Relaxed structures: HgTe

In HgTe, one Hg atom in 12 was replaced by Al, V or Bi. All runs used one cell of 24 atoms, in which the atoms and the lattice relaxed.

HgTe (P3221), relaxed in r2SCAN (our DFT code):
{"group": "P3_221", "cell": {"a": 4.685, "c": 10.41}, "sites": [["Hg", "3a", 0, 0.3027, "1/3"], ["Te", "3b", 0, 0.4917, "5/6"]]}

HgTe (P3221), relaxed in LDA (CP2K):
{"group": "P3_221", "cell": {"a": 4.445, "c": 10.167}, "sites": [["Hg", "3a", 0, 0.3538, "1/3"], ["Te", "3b", 0, 0.446, "5/6"]]}

Al substituting for Hg in HgTe (P3221), 1 in 12, relaxed in r2SCAN (our DFT code):
24
Lattice="9.4845 0 0 -4.7422 7.8198 -0.0682 0 -0.0852 10.5356" pbc="T T T"
Hg -0.641 6.599 0.01
Hg 1.923 2.834 0.234
Te 4.547 3.895 1.602
Te 2.339 -0.014 1.756
Te 7.092 -0.014 1.756
Te -0.195 3.896 1.842
Hg -2.819 4.957 3.21
Hg 4.102 1.193 3.434
Hg 1.595 5.08 3.476
Hg 8.775 1.061 3.576
Te 5.973 2.011 5.208
Te 3.465 5.857 5.239
Te -1.318 6.097 5.424
Te 1.064 1.84 5.451
Hg 3.741 3.641 6.757
Al 1.967 -0.057 7.024
Hg 6.231 -0.057 7.024
Hg -1.001 4.065 7.222
Te 5.806 5.867 8.528
Te 3.424 1.61 8.556
Te 8.208 1.85 8.74
Te 1.231 5.695 8.772
Hg 4.032 6.645 10.403
Hg 6.337 2.626 10.503

Al substituting for Hg in HgTe (P3221), 1 in 12, relaxed in PBEsol (our DFT code):
24
Lattice="8.9053 0 0 -4.4526 7.5832 -0.0313 0 -0.0349 10.3133" pbc="T T T"
Hg 1.436 2.552 0.012
Hg -0.752 6.271 -0.006
Hg 6.014 2.54 0.075
Te 4.097 3.787 1.562
Te 1.963 -0.006 1.719
Te 6.447 -0.006 1.719
Te -0.356 3.784 1.844
Hg 1.562 5.032 3.332
Hg 3.701 1.301 3.412
Hg 5.888 5.019 3.395
Hg 8.153 1.22 3.483
Te 5.706 2.159 5.095
Te 3.418 5.861 5.147
Te -1.033 6.005 5.222
Te 1.184 1.952 5.284
Hg 3.731 3.708 6.817
Al 1.945 -0.023 6.876
Hg 5.883 -0.023 6.876
Hg -0.721 3.829 6.902
Te -3.269 5.584 8.436
Te 3.42 1.532 8.498
Te 7.871 1.675 8.573
Te 1.254 5.378 8.625
Hg 3.7 6.317 10.237

Al substituting for Hg in HgTe (P3221), 1 in 12, relaxed in LDA (CP2K):
24
Lattice="8.7771 0 0 -4.3886 7.507 -0.0114 0 -0.0076 10.2617" pbc="T T T"
Hg 1.411 2.519 0.01
Hg -0.753 6.192 0.003
Hg 5.897 2.508 0.084
Te 3.968 3.76 1.568
Te 1.871 -0.001 1.71
Te 6.274 -0.001 1.71
Te -0.421 3.745 1.841
Hg 1.509 4.997 3.325
Hg 3.636 1.313 3.406
Hg 5.799 4.985 3.399
Hg 8.03 1.206 3.467
Te 5.659 2.216 5.077
Te 3.391 5.852 5.118
Te -0.967 6.008 5.199
Te 1.209 1.986 5.255
Al 1.933 -0.005 6.841
Hg 5.831 -0.005 6.841
Hg 3.697 3.703 6.818
Hg -0.691 3.794 6.853
Te -3.18 5.511 8.416
Te 3.422 1.489 8.472
Te 7.779 1.645 8.553
Te 1.271 5.281 8.594
Hg 3.641 6.291 10.204

V substituting for Hg in HgTe (P3221), 1 in 12, spin-polarized, relaxed in r2SCAN (our DFT code):
24
Lattice="9.4967 0 0 -4.7484 7.7122 -0.3698 0 -0.4825 10.5332" pbc="T T T"
Hg 4.1 6.387 -0.26
Hg 6.643 2.506 -0.119
Te 4.759 3.605 1.51
Te 0.01 3.946 1.631
Te 2.257 -0.08 1.756
Te 7.106 -0.08 1.756
Hg 6.341 4.909 3.278
Hg 1.895 5.046 3.26
Hg -0.649 1.165 3.401
Hg 4.001 0.997 3.514
Te 1.165 1.833 5.248
Te 3.672 5.593 5.249
Te -1.568 5.896 5.231
Te 5.928 1.74 5.253
Hg -0.695 3.675 6.681
V 1.178 -0.322 7.022
Hg 6.237 -0.322 7.022
Hg 4.053 3.394 6.994
Te 3.181 1.173 8.444
Te -1.076 1.476 8.425
Te 5.913 5.236 8.427
Te 1.18 5.329 8.421
Hg -0.747 6.072 10.16
Hg 1.592 2.16 10.396

V substituting for Hg in HgTe (P3221), 1 in 12, spin-polarized, relaxed in PBEsol (our DFT code):
24
Lattice="8.8806 0 0 -4.4403 7.6169 -0.2693 0 -0.3499 10.3117" pbc="T T T"
Hg 3.747 6.144 -0.142
Hg 1.51 2.477 0.012
Te 4.241 3.604 1.499
Te 1.982 -0.058 1.719
Te 6.478 -0.058 1.719
Te -0.199 3.896 1.669
Hg -2.93 5.023 3.156
Hg -0.694 1.356 3.309
Hg 1.594 5.206 3.309
Hg 3.711 1.198 3.43
Te 1.208 1.884 5.16
Te 5.713 1.893 5.151
Te 3.604 5.641 5.166
Te -1.361 6.033 5.2
Hg -0.632 3.732 6.582
V 1.085 -0.233 6.874
Hg 5.948 -0.233 6.874
Hg 3.809 3.419 6.897
Te 3.079 1.118 8.279
Te -0.837 1.51 8.313
Te -3.232 5.266 8.32
Te 1.273 5.258 8.328
Hg -0.73 5.953 10.049
Hg 6.035 1.944 10.17

Bi substituting for Hg in HgTe (P3221), 1 in 12, relaxed in r2SCAN (our DFT code):
24
Lattice="9.4737 0 0 -4.7368 7.7612 -0.2848 0 -0.364 10.7256" pbc="T T T"
Hg -0.766 6.505 -0.228
Hg 4.043 6.493 -0.191
Hg 6.858 2.797 0.197
Te -0.106 3.956 1.574
Te 4.631 3.684 1.716
Te 2.256 -0.061 1.788
Te 7.06 -0.061 1.788
Hg 2.121 4.843 3.094
Hg -0.694 1.147 3.482
Hg 3.971 1.135 3.518
Hg 6.217 4.996 3.478
Te 1.186 2.142 5.116
Te -1.397 5.796 5.305
Te 5.847 1.811 5.361
Te 3.57 5.815 5.366
Hg -0.682 3.646 6.995
Hg 4.055 3.629 7.021
Bi 1.287 -0.243 7.15
Hg 6.171 -0.243 7.15
Te 8.307 1.461 8.65
Te 3.34 1.48 8.711
Te 1.111 5.465 8.655
Te 5.923 5.134 8.9
Hg 1.48 2.28 10.538

Bi substituting for Hg in HgTe (P3221), 1 in 12, relaxed in PBEsol (our DFT code):
24
Lattice="8.8813 0 0 -4.4406 7.6641 -0.142 0 -0.1719 10.4607" pbc="T T T"
Hg -0.741 6.317 -0.087
Hg 3.684 6.298 -0.109
Hg 1.464 2.502 0.023
Hg 5.971 2.518 0.049
Te -0.34 3.851 1.615
Te 1.985 -0.029 1.743
Te 6.453 -0.029 1.743
Te 4.1 3.756 1.73
Hg -2.977 5.105 3.322
Hg 1.53 5.089 3.296
Hg 3.7 1.29 3.432
Hg -0.757 1.309 3.454
Te 1.25 2.28 5.022
Te 5.649 1.991 5.223
Te -1.062 5.855 5.191
Te 3.472 5.908 5.186
Hg -0.598 3.693 6.921
Hg 3.842 3.742 6.885
Bi 1.411 -0.115 6.974
Hg 5.942 -0.115 6.974
Te 7.913 1.527 8.62
Te 3.378 1.58 8.615
Te 1.208 5.443 8.583
Te 5.691 5.155 8.783

Bi substituting for Hg in HgTe (P3221), 1 in 12, relaxed in LDA (CP2K):
24
Lattice="8.7153 0 0 -4.3576 7.5281 -0.062 0 -0.0571 10.4011" pbc="T T T"
Hg 1.418 2.477 0.023
Hg 3.628 6.192 -0.046
Hg -0.715 6.256 -0.042
Hg 5.82 2.499 0.087
Te -0.476 3.771 1.627
Te 1.872 -0.01 1.734
Te 6.244 -0.01 1.734
Te 3.882 3.738 1.778
Hg 1.462 5.01 3.318
Hg 3.643 1.253 3.447
Hg 5.775 5.032 3.382
Hg -0.73 1.317 3.451
Te 1.302 2.361 5.02
Te 5.613 2.106 5.186
Te -0.949 5.883 5.187
Te 3.478 5.968 5.184
Bi 1.359 -0.038 6.934
Hg 5.831 -0.038 6.934
Hg -0.625 3.698 6.932
Hg 3.733 3.754 6.874
Te -0.88 1.484 8.622
Te 3.408 1.569 8.619
Te 1.255 5.346 8.62
Te 5.659 5.091 8.786
